Relaxed structures: Mg2Pb

Films of Mg2Pb with (110) faces were cut to different thicknesses. Each has the bulk's composition, and bare surfaces. The in-plane lattice was held at the bulk's, and all atoms relaxed.

The (110) surface of Mg2Pb (Fm-3m), 4.9 Å film, relaxed in PBE (VASP):
6
Lattice="4.8897 0 0 0 6.9151 0 0 0 15.4449" pbc="T T F"
Pb 2.445 3.458 6.258
Mg 0 1.826 6.787
Mg 0 5.089 6.787
Mg 2.445 1.632 8.658
Mg 2.445 5.283 8.658
Pb 0 0 9.187

The (110) surface of Mg2Pb (Fm-3m), 9.8 Å film, relaxed in PBE (VASP):
12
Lattice="4.8897 0 0 0 6.9151 0 0 0 20.3346" pbc="T T F"
Pb 2.445 3.458 6.255
Mg 0 1.877 6.707
Mg 0 5.038 6.707
Pb 0 0 8.936
Mg 2.445 1.792 8.871
Mg 2.445 5.123 8.871
Pb 2.445 3.458 11.398
Mg 0 1.665 11.463
Mg 0 5.25 11.463
Mg 2.445 1.58 13.627
Mg 2.445 5.335 13.627
Pb 0 0 14.08

The (110) surface of Mg2Pb (Fm-3m), 14.7 Å film, relaxed in PBE (VASP):
18
Lattice="4.8897 0 0 0 6.9151 0 0 0 25.2243" pbc="T T F"
Pb 2.445 3.458 6.246
Mg 0 1.88 6.701
Mg 0 5.035 6.701
Pb 0 0 8.934
Mg 2.445 1.809 8.877
Mg 2.445 5.106 8.877
Mg 0 1.741 11.383
Pb 2.445 3.458 11.424
Mg 0 5.174 11.383
Pb 0 0 13.8
Mg 2.445 1.717 13.842
Mg 2.445 5.198 13.842
Mg 0 1.649 16.347
Pb 2.445 3.458 16.29
Mg 0 5.266 16.347
Mg 2.445 1.578 18.523
Mg 2.445 5.337 18.523
Pb 0 0 18.979

The (110) surface of Mg2Pb (Fm-3m), 19.6 Å film, relaxed in PBE (VASP):
24
Lattice="4.8897 0 0 0 6.9151 0 0 0 30.114" pbc="T T F"
Pb 2.445 3.458 6.236
Mg 0 1.883 6.705
Mg 0 5.032 6.705
Pb 0 0 8.936
Mg 2.445 1.812 8.873
Mg 2.445 5.103 8.873
Mg 0 1.743 11.383
Pb 2.445 3.458 11.414
Mg 0 5.172 11.383
Pb 0 0 13.809
Mg 2.445 1.733 13.844
Mg 2.445 5.182 13.844
Mg 0 1.725 16.27
Pb 2.445 3.458 16.305
Mg 0 5.19 16.27
Pb 0 0 18.7
Mg 2.445 1.714 18.731
Mg 2.445 5.201 18.731
Mg 0 1.645 21.241
Pb 2.445 3.458 21.178
Mg 0 5.27 21.241
Mg 2.445 1.574 23.409
Mg 2.445 5.341 23.409
Pb 0 0 23.878
